AuCu3As2 (P-4m2)

This crystal was modelled from PtCu3As2 (P-4m2; itself made from Cu2As by substitution) by replacing Pt by Au.

How was it computed?
The geometry is from LDA (GPAW, 600 eV cutoff) under symmetry constraints. Values from the machine-learned potential MACE-MPA-0 follow a separate relaxation.

Computing times, on virtual CPUs of a shared server
Method | k-points | One run
LDA (GPAW) | 10×10×7 | 2.5 min on 2 CPUs
SCAN (VASP) | 10×10×7 | not given
MACE-MPA-0 | n/a | under 1 s on 1 CPU
One run is the wall time to compute the 6-atom cell from scratch, at fixed geometry with those k-points, plus any analysis of its bands, orbitals and charges, which differs between methods.

A machine-learned potential finds that this structure, once disturbed, distorts and gains at least 24 meV per atom. The density of states is a broadened average over interpolated bands, and can be 20% or more from the value at the Fermi level itself.

Where are the atoms?
The crystal is tetragonal (P-4m2). Its primitive cell in POSCAR format:
AuCu3As2
1.0
0 2.7058 -2.7058
0 2.7058 2.7058
6.0326 0 0
Cu As Au
3 2 1
Direct
0.5 0.5 0
0.5 0 0.2979
0 0.5 0.7021
0.5 0 0.6911
0 0.5 0.3089
0 0 0

What does the calculation predict?
Method | Formation energy (eV/atom) | Volume per atom (Å³) | Bulk modulus (GPa) | Density of states at E_F (states/eV per atom)
LDA | 0.101 | 14.72 | n/a | 0.34
MACE-MPA-0 | 0.092 | 15.73 | 104 | n/a

It has no band gap in LDA, and the states at the Fermi level are mainly Cu d and As p.

What is known of its stability?
At 0 K, MACE-MPA-0 finds it unstable, with imaginary vibration in a supercell of 48 atoms (down to 38i cm⁻¹). In LDA it is unstable against its elements.